Relaxed structures: Ir2S3

Films of Ir2S3 with (010) faces were cut to different thicknesses. Each has the bulk's composition, and bare surfaces. The in-plane lattice was held at the bulk's, and all atoms relaxed.

The (010) surface of Ir2S3 (Pbcn), 6.0 Å film, relaxed in r2SCAN:
20
Lattice="6.1662 0 0 0 8.5024 0 0 0 18.4733" pbc="T T F"
S 4.625 0 6.549
S 5.452 2.974 6.873
S 3.797 5.529 6.873
Ir 0.065 0.945 7.813
Ir 3.308 3.371 7.846
Ir 5.941 5.132 7.846
Ir 3.019 7.558 7.813
S 2.406 1.254 8.492
S 0.677 7.248 8.492
S 1.542 4.251 8.961
S 4.625 4.251 9.512
S 5.489 1.254 9.982
S 3.76 7.248 9.982
Ir 0.225 3.371 10.627
Ir 2.858 5.132 10.627
Ir 3.148 0.945 10.66
Ir 6.102 7.558 10.66
S 2.369 2.974 11.6
S 0.714 5.529 11.6
S 1.542 0 11.925

The (010) surface of Ir2S3 (Pbcn), 6.0 Å film, relaxed in PBEsol:
20
Lattice="6.118 0 0 0 8.4251 0 0 0 18.4733" pbc="T T F"
S 4.588 0 6.571
S 5.411 2.949 6.883
S 3.766 5.476 6.883
Ir 0.072 0.947 7.825
Ir 3.285 3.33 7.848
Ir 5.892 5.095 7.848
Ir 2.987 7.479 7.825
S 2.381 1.245 8.483
S 0.678 7.18 8.483
S 1.529 4.213 8.942
S 4.588 4.213 9.531
S 5.44 1.245 9.99
S 3.737 7.18 9.99
Ir 3.131 0.947 10.648
Ir 0.226 3.33 10.626
Ir 2.833 5.095 10.626
Ir 6.046 7.479 10.648
S 2.352 2.949 11.59
S 0.707 5.476 11.59
S 1.529 0 11.903

The (010) surface of Ir2S3 (Pbcn), 9.0 Å film, relaxed in r2SCAN:
30
Lattice="6.1662 0 0 0 8.5024 0 0 0 21.4706" pbc="T T F"
S 4.625 0 6.505
S 5.464 2.981 6.854
S 3.785 5.521 6.854
Ir 0.058 0.942 7.766
Ir 3.025 7.561 7.766
Ir 3.332 3.373 7.86
Ir 5.917 5.13 7.86
S 2.386 1.269 8.502
S 0.697 7.234 8.502
S 1.542 4.251 8.992
S 4.625 4.251 9.495
S 5.528 1.27 9.89
S 3.721 7.233 9.89
Ir 3.227 0.917 10.723
Ir 0.144 3.334 10.747
Ir 2.939 5.168 10.747
Ir 6.022 7.586 10.723
S 2.445 2.981 11.581
S 0.638 5.521 11.581
S 1.542 0 11.976
S 4.625 0 12.478
S 5.469 2.982 12.968
S 3.78 5.52 12.968
Ir 0.249 0.878 13.611
Ir 2.834 7.624 13.611
Ir 3.141 3.309 13.705
Ir 6.108 5.193 13.705
S 2.381 1.27 14.617
S 0.702 7.233 14.617
S 1.542 4.251 14.966

The (010) surface of Ir2S3 (Pbcn), 9.0 Å film, relaxed in PBEsol:
30
Lattice="6.118 0 0 0 8.4251 0 0 0 21.4706" pbc="T T F"
S 4.588 0 6.535
S 5.431 2.953 6.86
S 3.746 5.472 6.86
Ir 0.077 0.936 7.776
Ir 2.982 7.489 7.776
Ir 3.322 3.334 7.87
Ir 5.855 5.091 7.87
S 2.368 1.265 8.507
S 0.691 7.16 8.507
S 1.529 4.213 8.998
S 4.588 4.213 9.518
S 5.479 1.253 9.896
S 3.698 7.172 9.896
Ir 3.203 0.919 10.716
Ir 5.974 7.506 10.716
Ir 0.144 3.294 10.755
Ir 2.915 5.131 10.755
S 2.42 2.959 11.575
S 0.639 5.466 11.575
S 1.529 0 11.953
S 4.588 0 12.473
S 5.427 2.948 12.964
S 3.75 5.477 12.964
Ir 0.263 0.878 13.6
Ir 2.796 7.547 13.6
Ir 3.136 3.276 13.695
Ir 6.041 5.149 13.695
S 2.372 1.259 14.61
S 0.687 7.166 14.61
S 1.529 4.213 14.936

The (010) surface of Ir2S3 (Pbcn), 12.0 Å film, relaxed in r2SCAN:
40
Lattice="6.1662 0 0 0 8.5024 0 0 0 24.4679" pbc="T T F"
S 4.625 0 6.494
S 5.465 2.98 6.845
S 3.785 5.522 6.845
Ir 0.064 0.94 7.755
Ir 3.329 3.37 7.847
Ir 5.92 5.132 7.847
Ir 3.019 7.562 7.755
S 2.397 1.264 8.499
S 0.686 7.239 8.499
S 1.542 4.251 8.974
S 4.625 4.251 9.479
S 5.527 1.267 9.879
S 3.722 7.236 9.879
Ir 3.245 0.911 10.707
Ir 0.166 3.328 10.722
Ir 2.917 5.174 10.722
Ir 6.004 7.592 10.707
S 2.403 2.969 11.566
S 0.68 5.533 11.566
S 1.542 0 11.963
S 4.625 0 12.505
S 5.486 2.969 12.902
S 3.763 5.533 12.902
Ir 3.249 3.328 13.746
Ir 6 5.174 13.746
Ir 0.162 0.911 13.761
Ir 2.921 7.592 13.761
S 2.444 1.267 14.589
S 0.639 7.236 14.589
S 1.542 4.251 14.989
S 4.625 4.251 15.494
S 5.48 1.264 15.969
S 3.769 7.239 15.969
Ir 0.246 3.37 16.621
Ir 2.837 5.132 16.621
Ir 3.147 0.94 16.713
Ir 6.102 7.562 16.713
S 2.381 2.98 17.623
S 0.702 5.522 17.623
S 1.542 0 17.974

The (010) surface of Ir2S3 (Pbcn), 12.0 Å film, relaxed in PBEsol:
40
Lattice="6.118 0 0 0 8.4251 0 0 0 24.4679" pbc="T T F"
S 4.588 0 6.534
S 5.428 2.956 6.866
S 3.749 5.469 6.866
Ir 0.08 0.935 7.776
Ir 2.979 7.49 7.776
Ir 3.311 3.328 7.867
Ir 5.866 5.098 7.867
S 2.377 1.256 8.516
S 0.682 7.169 8.516
S 1.529 4.213 8.989
S 4.588 4.213 9.503
S 5.478 1.251 9.895
S 3.699 7.174 9.895
Ir 3.216 0.913 10.714
Ir 0.162 3.291 10.733
Ir 2.897 5.134 10.733
Ir 5.961 7.513 10.714
S 2.382 2.944 11.568
S 0.677 5.481 11.568
S 1.529 0 11.978
S 4.588 0 12.49
S 5.441 2.944 12.9
S 3.736 5.481 12.9
Ir 3.221 3.291 13.735
Ir 5.956 5.134 13.735
Ir 0.157 0.913 13.754
Ir 2.902 7.513 13.754
S 2.419 1.251 14.573
S 0.64 7.174 14.573
S 1.529 4.213 14.964
S 4.588 4.213 15.479
S 5.436 1.256 15.952
S 3.741 7.169 15.952
Ir 0.252 3.328 16.601
Ir 2.807 5.098 16.601
Ir 3.139 0.935 16.692
Ir 6.038 7.49 16.692
S 2.369 2.956 17.602
S 0.69 5.469 17.602
S 1.529 0 17.934
